Relaxed structures: NaLiAl2S4

Films of NaLiAl2S4 with (11-20) faces were cut to different thicknesses. Each has the bulk's composition, and bare surfaces. Indices refer to the conventional cell of the ordered crystal (P3m1). The in-plane lattice was held at the bulk's, and all atoms relaxed.

NaLiAl2S4 (P3m1), relaxed in PBE (GPAW):
{"group": "P3m1", "cell": {"a": 3.844, "c": 13.79}, "sites": [["Al", "1c", "2/3", "1/3", 0.5002], ["Al", "1c", "2/3", "1/3", 0.9676], ["Li", "1b", "1/3", "2/3", 0.7579], ["Na", "1b", "1/3", "2/3", 0.2539], ["S", "1b", "1/3", "2/3", 0.0394], ["S", "1b", "1/3", "2/3", 0.5708], ["S", "1c", "2/3", "1/3", 0.3469], ["S", "1c", "2/3", "1/3", 0.8132]]}

The (11-20) surface of NaLiAl2S4 (P3m1), 3.8 Å film, relaxed in PBE (GPAW):
16
Lattice="13.7902 0 0 0 6.6585 0 0 0 14.9196" pbc="T T F"
S 5.944 1.192 6.472
S 8.629 4.565 6.535
S 12.965 1.924 6.571
S 1.976 5.329 6.594
Na 10.719 6.54 6.97
Li 3.689 0.587 7.073
Al 0.544 3.623 7.426
Al 0.544 0.294 7.494
Al 7.247 2.874 7.451
Al 7.247 6.204 7.468
Li 3.689 3.916 7.846
Na 10.719 3.211 7.95
S 1.976 1.999 8.325
S 12.965 5.253 8.349
S 8.629 1.236 8.385
S 5.944 4.522 8.448

The (11-20) surface of NaLiAl2S4 (P3m1), 5.8 Å film, relaxed in PBE (GPAW):
24
Lattice="13.7902 0 0 0 6.6585 0 0 0 16.8392" pbc="T T F"
S 8.981 5.223 5.831
Na 10.451 0.774 6.054
S 2.437 5.383 6.178
S 5.907 1.269 6.489
Li 3.501 0.825 6.613
S 13.182 1.27 6.563
Al 0.558 6.054 6.871
Al 7.403 6.248 6.89
S 8.657 1.139 8.42
S 2.487 2.063 8.42
Al 0.308 2.306 8.42
Al 6.617 2.251 8.42
Na 9.599 4.311 8.42
Li 3.009 4.432 8.42
S 13.263 4.627 8.42
S 6.364 4.681 8.42
Al 7.403 6.248 9.949
Al 0.558 6.054 9.968
Li 3.501 0.825 10.226
S 13.182 1.27 10.276
S 5.907 1.269 10.35
S 2.437 5.383 10.661
Na 10.451 0.774 10.785
S 8.981 5.223 11.009

The (11-20) surface of NaLiAl2S4 (P3m1), 7.7 Å film, relaxed in PBE (GPAW):
32
Lattice="13.7902 0 0 0 6.6585 0 0 0 18.7587" pbc="T T F"
S 8.92 5.286 5.788
Na 10.436 0.821 5.865
S 2.425 5.445 6.093
S 5.861 1.246 6.615
S 13.147 1.151 6.704
Li 3.465 0.829 6.758
Al 0.604 5.975 7.02
Al 7.521 6.391 7.011
Na 9.906 4.135 8.039
S 8.862 1.424 8.162
Li 3.253 4.47 8.165
Al 6.778 2.339 8.349
S 6.207 4.703 8.34
Al 0.337 2.314 8.377
S 13.198 4.543 8.418
S 2.506 2.195 8.497
S 13.198 1.214 10.341
S 2.506 5.524 10.261
S 6.207 1.374 10.419
Al 0.337 5.644 10.381
Al 6.778 5.669 10.41
Li 3.253 1.14 10.594
S 8.862 4.753 10.596
Na 9.906 0.806 10.72
Al 0.604 2.645 11.739
Al 7.521 3.062 11.748
Li 3.465 4.158 12.001
S 13.147 4.48 12.055
S 5.861 4.576 12.144
S 2.425 2.116 12.666
Na 10.436 4.15 12.894
S 8.92 1.957 12.971

The (11-20) surface of NaLiAl2S4 (P3m1), 9.6 Å film, relaxed in PBE (GPAW):
40
Lattice="13.7902 0 0 0 6.6585 0 0 0 20.6783" pbc="T T F"
S 8.855 5.353 5.617
Na 10.425 0.848 5.75
S 2.36 5.411 6.083
Li 3.413 0.821 6.58
S 5.8 1.213 6.639
S 13.086 1.153 6.772
Al 7.539 6.454 6.922
Al 0.573 5.999 7.035
Na 9.843 4.18 7.848
S 8.839 1.493 8.031
Li 3.241 4.501 8.202
S 2.545 2.201 8.3
Al 0.384 2.312 8.413
Al 6.758 2.321 8.356
S 6.265 4.639 8.389
S 13.212 4.536 8.479
Na 10.274 0.92 10.339
Li 3.307 1.174 10.339
S 6.092 1.197 10.339
S 13.264 1.233 10.339
S 9.301 5.074 10.339
S 2.533 5.544 10.339
Al 7.146 5.519 10.339
Al 0.372 5.64 10.339
S 13.212 4.536 12.199
Al 0.384 2.312 12.266
Al 6.758 2.321 12.322
S 6.265 4.639 12.289
S 2.545 2.201 12.379
Li 3.241 4.501 12.476
S 8.839 1.493 12.647
Na 9.843 4.18 12.831
Al 0.573 5.999 13.643
Al 7.539 6.454 13.756
S 13.086 1.153 13.906
S 5.8 1.213 14.039
Li 3.413 0.821 14.099
S 2.36 5.411 14.595
Na 10.425 0.848 14.928
S 8.855 5.353 15.061
